Relaxed structures: Mg5Zn2O7

The amount of Ca in Mg5Zn2O7 was varied, by putting it in place of one Mg atom (site 1 of 3) in cells of 28 and 14 atoms. In each cell the atoms and the lattice relaxed.

Mg5Zn2O7 (Immm), relaxed in HSE06:
{"group": "Immm", "cell": {"a": 2.989, "b": 4.22, "c": 20.905}, "sites": [["Mg", "2a", 0, 0, 0], ["Mg", "4i", 0, 0, 0.1422], ["Mg", "4i", 0, 0, 0.4292], ["O", "2d", 0, 0.5, 0], ["O", "4j", 0, 0.5, 0.1408], ["O", "4j", 0, 0.5, 0.2874], ["O", "4j", 0, 0.5, 0.429], ["Zn", "4i", 0, 0, 0.2862]]}

Mg5Zn2O7 (Immm), relaxed in PBEsol:
{"group": "Immm", "cell": {"a": 2.995, "b": 4.228, "c": 20.916}, "sites": [["Mg", "2a", 0, 0, 0], ["Mg", "4i", 0, 0, 0.1427], ["Mg", "4i", 0, 0, 0.429], ["O", "2d", 0, 0.5, 0], ["O", "4j", 0, 0.5, 0.1411], ["O", "4j", 0, 0.5, 0.287], ["O", "4j", 0, 0.5, 0.4287], ["Zn", "4i", 0, 0, 0.286]]}

Mg5Zn2O7 (Immm), relaxed in r2SCAN:
{"group": "Immm", "cell": {"a": 2.989, "b": 4.22, "c": 20.903}, "sites": [["Mg", "2a", 0, 0, 0], ["Mg", "4i", 0, 0, 0.1424], ["Mg", "4i", 0, 0, 0.4291], ["O", "2d", 0, 0.5, 0], ["O", "4j", 0, 0.5, 0.1409], ["O", "4j", 0, 0.5, 0.2873], ["O", "4j", 0, 0.5, 0.4289], ["Zn", "4i", 0, 0, 0.2861]]}

Ca substituting for Mg (site 1 of 3) in Mg5Zn2O7 (Immm), 10% Ca, relaxed in HSE06:
28
Lattice="3.0209 4.2691 0 3.0209 -4.2691 0 -1.5104 -2.1346 -10.5716" pbc="T T T"
O 1.51 -4.286 -10.547
Mg 1.51 -2.135 -10.536
O 1.511 0.017 -10.547
Mg 1.51 2.135 -10.521
Mg 0 0 -9.066
Mg 3.021 0 -9.064
O 0.002 -2.132 -9.043
O 3.019 -2.137 -9.043
O 1.503 -4.27 -7.613
Mg 1.51 -2.135 -7.569
O 1.518 0.001 -7.613
Mg 1.51 2.135 -7.567
O 3.021 -2.171 -6.088
O 0 -2.098 -6.088
Zn 0 0 -6.11
Zn 3.021 0 -6.089
Zn 1.51 -2.135 -4.572
O 1.582 0 -4.612
O 4.46 0 -4.612
Zn 1.51 2.135 -4.571
O 3.021 -2.019 -2.972
Ca 0 0 -3.037
Mg 3.021 0 -2.998
O 3.021 2.019 -2.972
Mg 1.51 -2.135 -1.443
O 1.554 0 -1.404
O 4.487 0 -1.404
Mg 1.51 2.135 -1.443

Ca substituting for Mg (site 1 of 3) in Mg5Zn2O7 (Immm), 10% Ca, relaxed in PBEsol:
28
Lattice="3.0248 4.2748 0 3.0249 -4.2748 0 -1.5124 -2.1374 -10.5641" pbc="T T T"
O 1.512 -4.29 -10.541
Mg 1.512 -2.137 -10.528
O 1.513 0.015 -10.541
Mg 1.512 2.137 -10.519
Mg 0 0 -9.056
Mg 3.025 0 -9.056
O 0.002 -2.135 -9.034
O 3.023 -2.14 -9.034
O 1.504 -4.275 -7.6
Mg 1.512 -2.137 -7.551
O 1.521 0 -7.6
Mg 1.512 2.137 -7.55
O 3.025 -2.178 -6.07
O 0 -2.097 -6.07
Zn 0 0 -6.097
Zn 3.025 0 -6.085
Zn 1.512 -2.137 -4.564
O 1.588 0 -4.615
O 4.462 0 -4.615
Zn 1.512 2.137 -4.563
Ca 0 0 -3.052
O 3.025 -2.026 -2.975
Mg 3.025 0 -3.006
O 3.025 2.026 -2.975
Mg 1.512 -2.137 -1.45
O 1.554 0 -1.414
O 4.496 0 -1.414
Mg 1.512 2.137 -1.45

Ca substituting for Mg (site 1 of 3) in Mg5Zn2O7 (Immm), 10% Ca, relaxed in r2SCAN:
28
Lattice="3.0213 4.27 0 3.0213 -4.27 0 -1.5107 -2.135 -10.5677" pbc="T T T"
O 1.51 -4.287 -10.543
Mg 1.511 -2.135 -10.53
O 1.511 0.017 -10.543
Mg 1.511 2.135 -10.52
Mg 0 0 -9.061
Mg 3.021 0 -9.06
O 0.002 -2.133 -9.038
O 3.019 -2.137 -9.038
O 1.503 -4.27 -7.608
Mg 1.511 -2.135 -7.562
O 1.518 0 -7.608
Mg 1.511 2.135 -7.56
O 3.021 -2.174 -6.082
O 0 -2.096 -6.082
Zn 0 0 -6.103
Zn 3.021 0 -6.089
Zn 1.511 -2.135 -4.569
O 1.587 0 -4.615
O 4.456 0 -4.615
Zn 1.511 2.135 -4.569
O 3.021 -2.018 -2.972
Ca 0 0 -3.044
Mg 3.021 0 -3
O 3.021 2.018 -2.972
Mg 1.511 -2.135 -1.445
O 1.555 0 -1.406
O 4.488 0 -1.406
Mg 1.511 2.135 -1.445

Ca substituting for Mg (site 1 of 3) in Mg5Zn2O7 (Immm), 20% Ca, relaxed in HSE06:
14
Lattice="-3.0312 0 0 0 4.365 0 1.5156 -2.1825 -10.6636" pbc="T T T"
O -1.516 0 -10.614
Mg -1.516 2.182 -10.583
Mg 0 0 -9.134
O 0 2.182 -9.096
O -1.516 0 -7.694
Mg -1.516 2.183 -7.639
Zn 0 0 -6.191
O 0 2.182 -6.15
O -1.516 0 -4.764
Zn -1.516 2.182 -4.668
Ca 0 0 -3.057
O 0 2.182 -2.988
Mg -1.516 2.182 -1.402
O -1.516 0 -1.328

Ca substituting for Mg (site 1 of 3) in Mg5Zn2O7 (Immm), 20% Ca, relaxed in PBEsol:
14
Lattice="-3.0353 0 0 0 4.365 0 1.5177 -2.1825 -10.645" pbc="T T T"
O -1.518 0 -10.599
Mg -1.518 2.183 -10.57
Mg 0 0 -9.116
O 0 2.183 -9.078
O -1.518 0 -7.673
Mg -1.518 2.183 -7.611
Zn 0 0 -6.175
O 0 2.183 -6.122
O -1.518 0 -4.76
Zn -1.518 2.183 -4.646
Ca 0 0 -3.068
O 0 2.183 -2.985
Mg -1.518 2.183 -1.413
O -1.518 0 -1.343

Ca substituting for Mg (site 1 of 3) in Mg5Zn2O7 (Immm), 20% Ca, relaxed in r2SCAN:
14
Lattice="-3.0311 0 0 0 4.366 0 1.5156 -2.183 -10.6597" pbc="T T T"
O -1.516 0 -10.61
Mg -1.516 2.183 -10.579
Mg 0 0 -9.13
O 0 2.183 -9.091
O -1.516 0 -7.689
Mg -1.516 2.183 -7.631
Zn 0 0 -6.189
O 0 2.183 -6.142
O -1.516 0 -4.77
Zn -1.516 2.183 -4.663
Ca 0 0 -3.064
O 0 2.183 -2.985
Mg -1.516 2.183 -1.406
O -1.516 0 -1.33
